Crystal record: SrPdAuAs2 (P4/nmm)

The starting structure is a calculated one, made by putting other elements into a structure from the Materials Project or the Crystallography Open Database and relaxing it with the learned potential PET-OMat.

We optimised the atoms and lattice with plane-wave r2SCAN in our DFT code, keeping the symmetry. For comparison we relaxed it with PBEsol (our DFT code) and the machine-learned potential PET-MAD-S 1.6.

Computing times, on virtual CPUs of a shared AMD EPYC server
Method | k-points | One run
r2SCAN (our DFT code) | 7×7×3 | 55 s on 1 CPU
r2SCAN (VASP) | 7×7×3 | not given
PBEsol (our DFT code) | 7×7×3 | 28 s on 1 CPU
r2SCAN+rVV10 (our DFT code) | 7×7×3 | 33 s on 1 CPU
HSE06 (our DFT code) | 7×7×3 | 50 s on 6 CPUs
PET-MAD-S 1.6 | n/a | under 1 s on 1 CPU
One run is the wall time to compute the 10-atom cell from scratch, at fixed geometry with those k-points, plus any analysis of its bands, orbitals and charges, which differs between methods.

The density of states is a broadened average over interpolated bands, and can be 20% or more from the value at the Fermi level itself.

The crystal is tetragonal, P4/nmm (No. 129, origin choice 1), with a = 4.513 Å, c = 10.276 Å. Its sites are As 2b (0, 0, 1/2), 2c (0, 1/2, 0.1449); Sr 2c (1/2, 0, 0.2553); Pd 2c (0, 1/2, 0.3862); Au 2a (0, 0, 0).

Property | r2SCAN | PBEsol | PET-MAD-S 1.6
Formation energy (eV/atom) | −0.728 | −0.692 | −0.715
Volume per atom (Å³) | 20.93 | 20.35 | 20.90
Bulk modulus (GPa) | n/a | 94 | n/a
Density of states at E_F (states/eV per atom) | 0.29 | 0.29 | n/a
Shear modulus (GPa) | n/a | 28 | n/a
Debye temperature from elasticity (K) | n/a | 221 | n/a
Highest phonon at Γ (cm⁻¹) | n/a | 223 | 196

It has no band gap in r2SCAN. It has none in HSE06 either.

At 0 K, PBEsol finds no imaginary vibration at the zone centre, though PET-MAD-S 1.6 finds a vibration that is very soft or unstable.